Crystal record: Mg2InRu3Ir3Sn3 (Imm2)

Mg2InRu3Ir3Sn3 was built from MgRuIrSn (F-43m) by replacing 33.3% of the Mg by In in an ordered pattern.

Method
We optimised the atoms and lattice with plane-wave r2SCAN in our DFT code, keeping the symmetry. For comparison we relaxed it with the hybrid HSE06 (our DFT code) and PBEsol (our DFT code).

Computing times, on virtual CPUs of a shared AMD EPYC server
Method | k-points | One run
r2SCAN (our DFT code) | 7×7×7 | 3.2 min on 1 CPU
PBEsol (our DFT code) | 7×7×7 | 2 min on 1 CPU
rMS-RPBEl (VASP) | 7×7×7 | not given
r2SCAN+SOC (our DFT code) | 7×7×7 | 1.9 min on 4 CPUs
HSE06 (our DFT code) | 7×7×7 | 59 s on 16 CPUs
HISS (our DFT code) | 7×7×7 | 65 s on 16 CPUs
One run is the wall time to compute the 12-atom cell from scratch, at fixed geometry with those k-points, plus any analysis of its bands, orbitals and charges, which differs between methods.

HSE06 tends to make a metal's bands too wide and its moments too large, so a GGA is often nearer to measurement. The density of states is a broadened average over interpolated bands, and can be 20% or more from the value at the Fermi level itself.

Structure
data_Mg2InRu3Ir3Sn3
_symmetry_space_group_name_H-M 'Imm2'
_symmetry_Int_Tables_number 44
_cell_length_a 4.476
_cell_length_b 13.438
_cell_length_c 6.334
_cell_angle_alpha 90
_cell_angle_beta 90
_cell_angle_gamma 90
loop_
_atom_site_label
_atom_site_fract_x
_atom_site_fract_y
_atom_site_fract_z
In1 0 0 0
Mg1 0 0.3341 0
Ru1 0 0.5 0.253
Ru2 0 0.1657 0.2482
Sn1 0 0 0.5
Sn2 0 0.3288 0.4998
Ir1 0.5 0 0.2499
Ir2 0 0.1663 0.7505

Stability
At 0 K, r2SCAN finds no imaginary vibration at the zone centre. Its r2SCAN energy of mixing from MgRuIrSn and InRuIrSn in the F-43m structure is −31 meV/atom.

Properties
Property | r2SCAN | HSE06 | PBEsol
Formation energy (eV/atom) | −0.269 | −0.406 | −0.222
Volume per atom (Å³) | 15.88 | 15.71 | 15.72
Bulk modulus (GPa) | n/a | n/a | 192
Density of states within 0.4 eV of E_F (states/eV per atom) | 0.22 | 0.17 | 0.25

It has no band gap in r2SCAN, and the states at the Fermi level are mainly Ru d and Ir d. It has none in HSE06 or HISS either. The machine-learned potential SevenNet-l3i5 disagrees on the bulk modulus, giving 142 GPa.